Relaxed structures: Ti5Ru3

Films of Ti5Ru3 with (110) faces were cut to different thicknesses. Each has the bulk's composition, and bare surfaces. The in-plane lattice was held at the bulk's, and all atoms relaxed.

The (110) surface of Ti5Ru3 (P4/mmm), 4.3 Å film, relaxed in r2SCAN:
16
Lattice="12.6723 0 0 0 4.3439 0 0 0 15.1564" pbc="T T F"
Ti 0 2.172 6.516
Ru 1.546 0 6.615
Ti 4.88 0 6.587
Ti 7.793 0 6.587
Ru 11.127 0 6.615
Ti 2.935 2.172 6.567
Ru 6.336 2.172 6.6
Ti 9.737 2.172 6.567
Ru 1.546 2.172 8.541
Ru 11.127 2.172 8.541
Ti 0 0 8.64
Ti 2.935 0 8.59
Ru 6.336 0 8.557
Ti 9.737 0 8.59
Ti 4.88 2.172 8.569
Ti 7.793 2.172 8.569

The (110) surface of Ti5Ru3 (P4/mmm), 4.3 Å film, relaxed in PBEsol:
16
Lattice="12.5517 0 0 0 4.3129 0 0 0 15.1564" pbc="T T F"
Ti 0 2.156 6.525
Ru 1.541 0 6.621
Ti 4.825 0 6.579
Ti 7.727 0 6.579
Ru 11.011 0 6.621
Ti 2.928 2.156 6.561
Ru 6.276 2.156 6.61
Ti 9.623 2.156 6.561
Ru 6.276 0 8.546
Ru 1.541 2.156 8.536
Ru 11.011 2.156 8.536
Ti 0 0 8.632
Ti 2.928 0 8.595
Ti 9.623 0 8.595
Ti 4.825 2.156 8.578
Ti 7.727 2.156 8.578

The (110) surface of Ti5Ru3 (P4/mmm), 6.5 Å film, relaxed in r2SCAN:
24
Lattice="12.6723 0 0 0 4.3439 0 0 0 17.3129" pbc="T T F"
Ti 4.906 0 6.526
Ti 7.766 0 6.526
Ti 0 2.172 6.484
Ti 2.933 2.172 6.513
Ti 9.739 2.172 6.513
Ru 1.554 0 6.61
Ru 11.118 0 6.61
Ru 6.336 2.172 6.61
Ti 0 0 8.656
Ti 3.057 0 8.656
Ru 6.336 0 8.656
Ti 9.615 0 8.656
Ru 1.566 2.172 8.656
Ti 4.783 2.172 8.656
Ti 7.89 2.172 8.656
Ru 11.106 2.172 8.656
Ru 1.554 0 10.703
Ru 11.118 0 10.703
Ru 6.336 2.172 10.703
Ti 4.906 0 10.787
Ti 7.766 0 10.787
Ti 0 2.172 10.829
Ti 2.933 2.172 10.8
Ti 9.739 2.172 10.8

The (110) surface of Ti5Ru3 (P4/mmm), 6.5 Å film, relaxed in PBEsol:
24
Lattice="12.5517 0 0 0 4.3129 0 0 0 17.3129" pbc="T T F"
Ti 4.853 0 6.534
Ti 7.699 0 6.534
Ti 0 2.156 6.499
Ti 2.915 2.156 6.52
Ti 9.636 2.156 6.52
Ru 1.544 0 6.621
Ru 11.007 0 6.621
Ru 6.276 2.156 6.625
Ti 0 0 8.656
Ti 3.043 0 8.656
Ru 6.276 0 8.656
Ti 9.509 0 8.656
Ru 1.56 2.156 8.656
Ti 4.726 2.156 8.656
Ti 7.825 2.156 8.656
Ru 10.992 2.156 8.656
Ru 1.544 0 10.691
Ru 11.007 0 10.691
Ru 6.276 2.156 10.688
Ti 4.853 0 10.778
Ti 7.699 0 10.778
Ti 0 2.156 10.814
Ti 2.915 2.156 10.793
Ti 9.636 2.156 10.793

The (110) surface of Ti5Ru3 (P4/mmm), 8.6 Å film, relaxed in r2SCAN:
32
Lattice="12.6723 0 0 0 4.3439 0 0 0 19.4693" pbc="T T F"
Ti 4.909 0 6.543
Ti 7.763 0 6.543
Ti 0 2.172 6.484
Ti 2.93 2.172 6.518
Ti 9.743 2.172 6.518
Ru 1.548 0 6.613
Ru 11.125 0 6.613
Ru 6.336 2.172 6.602
Ti 0 0 8.636
Ti 3.049 0 8.627
Ru 6.336 0 8.643
Ti 9.623 0 8.627
Ru 1.552 2.172 8.647
Ti 4.801 2.172 8.634
Ti 7.871 2.172 8.634
Ru 11.121 2.172 8.647
Ru 1.552 0 10.822
Ti 4.801 0 10.836
Ti 7.871 0 10.836
Ru 11.121 0 10.822
Ti 0 2.172 10.833
Ti 3.049 2.172 10.842
Ru 6.336 2.172 10.826
Ti 9.623 2.172 10.842
Ru 6.336 0 12.868
Ru 1.548 2.172 12.856
Ti 4.909 2.172 12.926
Ti 7.763 2.172 12.926
Ru 11.125 2.172 12.856
Ti 0 0 12.985
Ti 2.93 0 12.951
Ti 9.743 0 12.951

The (110) surface of Ti5Ru3 (P4/mmm), 8.6 Å film, relaxed in PBEsol:
32
Lattice="12.5517 0 0 0 4.3129 0 0 0 19.4693" pbc="T T F"
Ti 0 2.156 6.503
Ti 2.916 2.156 6.532
Ti 9.636 2.156 6.532
Ru 1.537 0 6.633
Ti 4.852 0 6.559
Ti 7.7 0 6.559
Ru 11.014 0 6.633
Ru 6.276 2.156 6.621
Ti 0 0 8.646
Ti 3.033 0 8.637
Ti 9.519 0 8.637
Ti 4.748 2.156 8.641
Ti 7.804 2.156 8.641
Ru 6.276 0 8.653
Ru 1.544 2.156 8.655
Ru 11.008 2.156 8.655
Ru 1.544 0 10.814
Ti 4.748 0 10.828
Ti 7.804 0 10.828
Ru 11.008 0 10.814
Ti 0 2.156 10.824
Ti 3.033 2.156 10.832
Ru 6.276 2.156 10.816
Ti 9.519 2.156 10.832
Ru 6.276 0 12.848
Ru 1.537 2.156 12.837
Ru 11.014 2.156 12.837
Ti 2.916 0 12.937
Ti 9.636 0 12.937
Ti 4.852 2.156 12.91
Ti 7.7 2.156 12.91
Ti 0 0 12.966

The (110) surface of Ti5Ru3 (P4/mmm), 10.8 Å film, relaxed in r2SCAN:
40
Lattice="12.6723 0 0 0 4.3439 0 0 0 21.6257" pbc="T T F"
Ti 4.908 0 6.525
Ti 7.765 0 6.525
Ti 0 2.172 6.489
Ti 2.934 2.172 6.505
Ti 9.738 2.172 6.505
Ru 1.556 0 6.603
Ru 11.116 0 6.603
Ru 6.336 2.172 6.583
Ti 0 0 8.642
Ti 3.049 0 8.629
Ru 6.336 0 8.634
Ti 9.623 0 8.629
Ru 1.548 2.172 8.644
Ti 4.808 2.172 8.637
Ti 7.865 2.172 8.637
Ru 11.124 2.172 8.644
Ru 1.545 0 10.813
Ti 4.821 0 10.813
Ti 7.851 0 10.813
Ru 11.128 0 10.813
Ti 0 2.172 10.813
Ti 3.042 2.172 10.813
Ru 6.336 2.172 10.813
Ti 9.63 2.172 10.813
Ti 0 0 12.983
Ti 3.049 0 12.997
Ru 6.336 0 12.992
Ti 9.623 0 12.997
Ru 1.548 2.172 12.982
Ti 4.808 2.172 12.989
Ti 7.865 2.172 12.989
Ru 11.124 2.172 12.982
Ru 1.556 0 15.023
Ru 11.116 0 15.023
Ru 6.336 2.172 15.043
Ti 4.908 0 15.101
Ti 7.765 0 15.101
Ti 0 2.172 15.137
Ti 2.934 2.172 15.12
Ti 9.738 2.172 15.12

The (110) surface of Ti5Ru3 (P4/mmm), 10.8 Å film, relaxed in PBEsol:
40
Lattice="12.5517 0 0 0 4.3129 0 0 0 21.6257" pbc="T T F"
Ti 4.852 0 6.549
Ti 7.7 0 6.549
Ti 0 2.156 6.516
Ti 2.917 2.156 6.526
Ti 9.634 2.156 6.526
Ru 1.546 0 6.629
Ru 11.006 0 6.629
Ru 6.276 2.156 6.611
Ti 3.032 0 8.645
Ru 6.276 0 8.648
Ti 9.52 0 8.645
Ti 0 0 8.658
Ru 1.542 2.156 8.658
Ti 4.753 2.156 8.65
Ti 7.798 2.156 8.65
Ru 11.009 2.156 8.658
Ru 1.537 0 10.813
Ti 4.772 0 10.813
Ti 7.779 0 10.813
Ru 11.015 0 10.813
Ti 0 2.156 10.813
Ti 3.023 2.156 10.813
Ru 6.276 2.156 10.813
Ti 9.529 2.156 10.813
Ti 0 0 12.968
Ti 3.032 0 12.981
Ru 6.276 0 12.978
Ti 9.52 0 12.981
Ru 1.542 2.156 12.968
Ti 4.753 2.156 12.976
Ti 7.798 2.156 12.976
Ru 11.009 2.156 12.968
Ru 1.546 0 14.997
Ru 11.006 0 14.997
Ru 6.276 2.156 15.015
Ti 4.852 0 15.077
Ti 7.7 0 15.077
Ti 0 2.156 15.11
Ti 2.917 2.156 15.1
Ti 9.634 2.156 15.1
